Computed properties of Ni4Pd2InSn (Amm2)

This crystal was built from Ni6InSn (P-6m2) by replacing 33.3% of the Ni by Pd in an ordered pattern.

r2SCAN: meta-GGA DFT (VASP), gave the structure
PBEsol: plane-wave DFT (VASP), relaxed for itself
RPA@r2SCAN: random-phase approximation (VASP), at the r2SCAN geometry
MACE-MPA-0: machine-learned potential, relaxed for itself

Computing times, on virtual CPUs of a shared Intel Xeon server
Method | k-points | One run
r2SCAN (VASP) | 8×8×9 | not given
r2SCAN (GPAW) | 8×8×9 | 7.7 min on 8 CPUs
PBEsol (VASP) | 8×8×9 | not given
OFR2 (VASP) | 8×8×9 | not given
RPA@r2SCAN (VASP) | n/a | not given
MACE-MPA-0 | n/a | under 1 s on 1 CPU
One run is the wall time to compute the 8-atom cell from scratch, at fixed geometry with those k-points, plus any analysis of its bands, orbitals and charges, which differs between methods. The RPA's time for a cell covers about twenty starts of its program, on the primitive cell and several k-meshes, which count as one run.

The properties listed below are for a state with no moment on Ni. The RPA's numerical error is about 5 meV per atom in a crystal with a clear gap and 15 in one without, or at times three times that, so it doesn't resolve smaller differences. Its formation energies count from magnetic elements whose own energies can be 0.1 to 0.2 eV per atom off. The density of states is a broadened average over interpolated bands, and can be 20% or more from the value at the Fermi level itself.

The crystal is orthorhombic (Amm2). Its primitive cell in fractional coordinates:
a, b, c = 5.472, 5.412, 4.325 Å; α, β, γ = 90°, 90°, 120.36°
Ni 0.5061 0.4908 0
Ni 0.9847 0.4908 0
Ni 0.8266 0.1773 0.5
Ni 0.3507 0.1773 0.5
Pd 0.5012 0.0024 0
Pd 0.832 0.664 0.5
In 0.0082 0.0163 0
Sn 0.3239 0.6478 0.5

Property | Method and value
Formation energy (eV/atom) | r2SCAN gives −0.193, PBEsol gives −0.248, RPA@r2SCAN gives −0.266, MACE-MPA-0 gives −0.214
Volume per atom (Å³) | r2SCAN gives 13.81, PBEsol gives 13.58, MACE-MPA-0 gives 14.18
Bulk modulus (GPa) | MACE-MPA-0 gives 142
Density of states within 0.4 eV of E_F (states/eV per atom) | r2SCAN gives 0.98, PBEsol gives 1.01

It has no band gap in r2SCAN, and the states at the Fermi level are mainly Ni d.

At 0 K, MACE-MPA-0 finds no imaginary vibration in a supercell of 64 atoms. In RPA@r2SCAN (VASP), at the r2SCAN geometry, this crystal's energy of mixing from Ni6InSn and Pd6InSn in the P-6m2 structure is 18.5 meV/atom.